Crystal record: WHf2MoS5Se3 (Pm)

This crystal was derived from WMo3S5Se3 (Pm; itself made from MoS2 by substitution) by replacing 66.7% of the Mo by Hf in an ordered pattern.

How was it computed?
Our DFT code relaxed the cell in PBE+D3(BJ), with our DFT code's soft PAW datasets, plane waves to 420 eV, Gaussian smearing of 0.1 eV. That geometry also served for r2SCAN (VASP).

Computing times, on virtual CPUs of a shared Intel Xeon (Granite Rapids) server
Method | k-points | One run
PBE+D3(BJ) (our DFT code) | 5×9×3 | 5.3 min on 1 CPU
r2SCAN (VASP) | 5×9×3 | not given
One run is the wall time to compute the 12-atom cell from scratch, at fixed geometry with those k-points, plus any analysis of its bands, orbitals and charges, which differs between methods.

The density of states is a broadened average over interpolated bands, and can be 20% or more from the value at the Fermi level itself. The formation energy's elemental references include the S8 molecule.

What does the calculation predict?
Formation energy (eV/atom): PBE+D3(BJ) gives −0.989
Volume per atom (Å³): PBE+D3(BJ) gives 20.15
Density of states within 0.4 eV of E_F (states/eV per atom): PBE+D3(BJ) gives 0.54, r2SCAN gives 0.48

It has no band gap in PBE+D3(BJ).

What is known of its stability?
Its PBE+D3(BJ) energy of mixing from WMo3S5Se3 and WHf3S5Se3 in the Pm structure is +66 meV/atom.

Where are the atoms?
The crystal is monoclinic (Pm). Its primitive cell in POSCAR format:
WHf2MoS5Se3
1.0
0 5.8969 0.0334
3.3405 0 0
0 -0.175 -12.2768
S Se Hf Mo W
5 3 2 1 1
Direct
0.3107 0.5 0.6234
0.1613 0 0.3856
0.3208 0.5 0.8736
0.1565 0 0.1245
0.6872 0.5 0.3741
0.8374 0 0.6083
0.8489 0 0.8879
0.6765 0.5 0.1171
0.3219 0.5 0.2561
0.6604 0.5 0.748
0.1714 0 0.7483
0.847 0 0.2532